Relaxed structures: Hg7STe6

In Hg7STe6, one Hg atom in 14 (site 4 of 4) was replaced by V, Cu or Sb. All runs used one cell of 28 atoms, in which the atoms and the lattice relaxed.

V substituting for Hg (site 4 of 4) in Hg7STe6 (I-4m2), 1 in 14, spin-polarized, relaxed in r2SCAN (our DFT code):
{"group": "C222", "cell": {"a": 6.54, "b": 44.741, "c": 6.459}, "sites": [["Hg", "2b", 0, 0.5, 0], ["Hg", "4g", 0, 0.0714, 0], ["Hg", "4g", 0, 0.2207, 0], ["Hg", "4g", 0, 0.3516, 0], ["Hg", "4h", 0, 0.1458, 0.5], ["Hg", "4h", 0, 0.2787, 0.5], ["Hg", "4h", 0, 0.4262, 0.5], ["S", "4k", 0.25, 0.25, 0.249], ["Te", "8l", 0.2426, 0.0345, 0.7355], ["Te", "8l", 0.2481, 0.184, 0.7463], ["Te", "8l", 0.2492, 0.3905, 0.2437], ["V", "2d", 0, 0, 0.5]]}

V substituting for Hg (site 4 of 4) in Hg7STe6 (I-4m2), 1 in 14, spin-polarized, relaxed in PBEsol (our DFT code):
{"group": "C222", "cell": {"a": 6.428, "b": 44.383, "c": 6.429}, "sites": [["Hg", "2b", 0, 0.5, 0], ["Hg", "4g", 0, 0.0724, 0], ["Hg", "4g", 0, 0.2209, 0], ["Hg", "4g", 0, 0.352, 0], ["Hg", "4h", 0, 0.1459, 0.5], ["Hg", "4h", 0, 0.279, 0.5], ["Hg", "4h", 0, 0.4276, 0.5], ["S", "4k", 0.25, 0.25, 0.2495], ["Te", "8l", 0.2359, 0.034, 0.7359], ["Te", "8l", 0.2468, 0.3907, 0.2468], ["Te", "8l", 0.2478, 0.1838, 0.7475], ["V", "2d", 0, 0, 0.5]]}

V substituting for Hg (site 4 of 4) in Hg7STe6 (I-4m2), 1 in 14, spin-polarized, relaxed in r2SCANh (our DFT code):
{"group": "C222", "cell": {"a": 6.515, "b": 44.736, "c": 6.426}, "sites": [["Hg", "2b", 0, 0.5, 0], ["Hg", "4g", 0, 0.0713, 0], ["Hg", "4g", 0, 0.2206, 0], ["Hg", "4g", 0, 0.3518, 0], ["Hg", "4h", 0, 0.1461, 0.5], ["Hg", "4h", 0, 0.2787, 0.5], ["Hg", "4h", 0, 0.4257, 0.5], ["S", "4k", 0.25, 0.25, 0.2489], ["Te", "8l", 0.2456, 0.0348, 0.7367], ["Te", "8l", 0.2487, 0.184, 0.7468], ["Te", "8l", 0.2495, 0.1096, 0.2437], ["V", "2d", 0, 0, 0.5]]}

V substituting for Hg (site 4 of 4) in Hg7STe6 (I-4m2), 1 in 14, spin-polarized, relaxed in HSE06 (our DFT code):
{"group": "C222", "cell": {"a": 6.547, "b": 44.79, "c": 6.421}, "sites": [["Hg", "2b", 0, 0.5, 0], ["Hg", "4g", 0, 0.0699, 0], ["Hg", "4g", 0, 0.2202, 0], ["Hg", "4g", 0, 0.3528, 0], ["Hg", "4h", 0, 0.1465, 0.5], ["Hg", "4h", 0, 0.279, 0.5], ["Hg", "4h", 0, 0.4247, 0.5], ["S", "4k", 0.25, 0.25, 0.2491], ["Te", "8l", 0.2454, 0.1097, 0.2433], ["Te", "8l", 0.2474, 0.4647, 0.7365], ["Te", "8l", 0.2497, 0.3161, 0.7482], ["V", "2d", 0, 0, 0.5]]}

Cu substituting for Hg (site 4 of 4) in Hg7STe6 (I-4m2), 1 in 14, relaxed in r2SCAN (our DFT code):
{"group": "C222", "cell": {"a": 6.45, "b": 44.55, "c": 6.455}, "sites": [["Cu", "2d", 0, 0, 0.5], ["Hg", "2b", 0, 0.5, 0], ["Hg", "4g", 0, 0.0696, 0], ["Hg", "4g", 0, 0.2203, 0], ["Hg", "4g", 0, 0.353, 0], ["Hg", "4h", 0, 0.1439, 0.5], ["Hg", "4h", 0, 0.2794, 0.5], ["Hg", "4h", 0, 0.4304, 0.5], ["S", "4k", 0.25, 0.25, 0.2493], ["Te", "8l", 0.2319, 0.0324, 0.7318], ["Te", "8l", 0.2458, 0.3923, 0.2457], ["Te", "8l", 0.2469, 0.1831, 0.7463]]}

Cu substituting for Hg (site 4 of 4) in Hg7STe6 (I-4m2), 1 in 14, relaxed in PBEsol (our DFT code):
{"group": "C222", "cell": {"a": 6.375, "b": 44.293, "c": 6.382}, "sites": [["Cu", "2d", 0, 0, 0.5], ["Hg", "2b", 0, 0.5, 0], ["Hg", "4g", 0, 0.0697, 0], ["Hg", "4g", 0, 0.2204, 0], ["Hg", "4g", 0, 0.3533, 0], ["Hg", "4h", 0, 0.1442, 0.5], ["Hg", "4h", 0, 0.2794, 0.5], ["Hg", "4h", 0, 0.4302, 0.5], ["S", "4k", 0.25, 0.25, 0.2494], ["Te", "8l", 0.2318, 0.0324, 0.7317], ["Te", "8l", 0.2463, 0.3922, 0.2461], ["Te", "8l", 0.2473, 0.183, 0.7469]]}

Cu substituting for Hg (site 4 of 4) in Hg7STe6 (I-4m2), 1 in 14, relaxed in HSE06 (our DFT code):
{"group": "C222", "cell": {"a": 6.385, "b": 45.26, "c": 6.384}, "sites": [["Cu", "2d", 0, 0, 0.5], ["Hg", "2b", 0, 0.5, 0], ["Hg", "4g", 0, 0.0701, 0], ["Hg", "4g", 0, 0.22, 0], ["Hg", "4g", 0, 0.3534, 0], ["Hg", "4h", 0, 0.1444, 0.5], ["Hg", "4h", 0, 0.2798, 0.5], ["Hg", "4h", 0, 0.4299, 0.5], ["S", "4k", 0.25, 0.25, 0.2494], ["Te", "8l", 0.2341, 0.0332, 0.734], ["Te", "8l", 0.2468, 0.3919, 0.2467], ["Te", "8l", 0.2478, 0.183, 0.7473]]}

Cu substituting for Hg (site 4 of 4) in Hg7STe6 (I-4m2), 1 in 14, relaxed in LDA (CP2K):
{"group": "C222", "cell": {"a": 6.338, "b": 44.078, "c": 6.345}, "sites": [["Cu", "2d", 0, 0, 0.5], ["Hg", "2b", 0, 0.5, 0], ["Hg", "4g", 0, 0.07, 0], ["Hg", "4g", 0, 0.2207, 0], ["Hg", "4g", 0, 0.3529, 0], ["Hg", "4h", 0, 0.1444, 0.5], ["Hg", "4h", 0, 0.2791, 0.5], ["Hg", "4h", 0, 0.43, 0.5], ["S", "4k", 0.25, 0.25, 0.2494], ["Te", "8l", 0.2319, 0.0327, 0.7318], ["Te", "8l", 0.246, 0.392, 0.2458], ["Te", "8l", 0.2471, 0.1833, 0.7465]]}

Sb substituting for Hg (site 4 of 4) in Hg7STe6 (I-4m2), 1 in 14, relaxed in r2SCAN (our DFT code):
{"group": "C222", "cell": {"a": 6.52, "b": 45.915, "c": 6.519}, "sites": [["Hg", "2b", 0, 0.5, 0], ["Hg", "4g", 0, 0.0777, 0], ["Hg", "4g", 0, 0.2221, 0], ["Hg", "4g", 0, 0.3504, 0], ["Hg", "4h", 0, 0.1509, 0.5], ["Hg", "4h", 0, 0.278, 0.5], ["Hg", "4h", 0, 0.4223, 0.5], ["S", "4k", 0.25, 0.25, 0.2504], ["Sb", "2d", 0, 0, 0.5], ["Te", "8l", 0.2408, 0.4603, 0.7592], ["Te", "8l", 0.2481, 0.1133, 0.2519], ["Te", "8l", 0.2484, 0.314, 0.7518]]}

Sb substituting for Hg (site 4 of 4) in Hg7STe6 (I-4m2), 1 in 14, relaxed in PBEsol (our DFT code):
{"group": "C222", "cell": {"a": 6.454, "b": 45.466, "c": 6.454}, "sites": [["Hg", "2b", 0, 0.5, 0], ["Hg", "4g", 0, 0.0776, 0], ["Hg", "4g", 0, 0.222, 0], ["Hg", "4g", 0, 0.3502, 0], ["Hg", "4h", 0, 0.1505, 0.5], ["Hg", "4h", 0, 0.278, 0.5], ["Hg", "4h", 0, 0.4225, 0.5], ["S", "4k", 0.25, 0.25, 0.2503], ["Sb", "2d", 0, 0, 0.5], ["Te", "8l", 0.24, 0.4602, 0.76], ["Te", "8l", 0.2488, 0.1132, 0.2512], ["Te", "8l", 0.249, 0.3141, 0.751]]}

Sb substituting for Hg (site 4 of 4) in Hg7STe6 (I-4m2), 1 in 14, relaxed in HSE06 (our DFT code):
{"group": "C222", "cell": {"a": 6.539, "b": 45.598, "c": 6.525}, "sites": [["Hg", "2b", 0, 0.5, 0], ["Hg", "4g", 0, 0.0771, 0], ["Hg", "4g", 0, 0.2217, 0], ["Hg", "4g", 0, 0.3504, 0], ["Hg", "4h", 0, 0.15, 0.5], ["Hg", "4h", 0, 0.2784, 0.5], ["Hg", "4h", 0, 0.4226, 0.5], ["S", "4k", 0.25, 0.25, 0.2498], ["Sb", "2d", 0, 0, 0.5], ["Te", "8l", 0.2413, 0.4608, 0.7578], ["Te", "8l", 0.2487, 0.1127, 0.2501], ["Te", "8l", 0.2495, 0.3145, 0.7506]]}

Sb substituting for Hg (site 4 of 4) in Hg7STe6 (I-4m2), 1 in 14, relaxed in LDA (CP2K):
{"group": "C222", "cell": {"a": 6.414, "b": 45.242, "c": 6.415}, "sites": [["Hg", "2b", 0, 0.5, 0], ["Hg", "4g", 0, 0.0777, 0], ["Hg", "4g", 0, 0.2224, 0], ["Hg", "4g", 0, 0.3502, 0], ["Hg", "4h", 0, 0.151, 0.5], ["Hg", "4h", 0, 0.2776, 0.5], ["Hg", "4h", 0, 0.4223, 0.5], ["S", "4k", 0.25, 0.25, 0.2505], ["Sb", "2d", 0, 0, 0.5], ["Te", "8l", 0.2392, 0.4599, 0.7609], ["Te", "8l", 0.2483, 0.1135, 0.2519], ["Te", "8l", 0.2485, 0.3139, 0.7516]]}
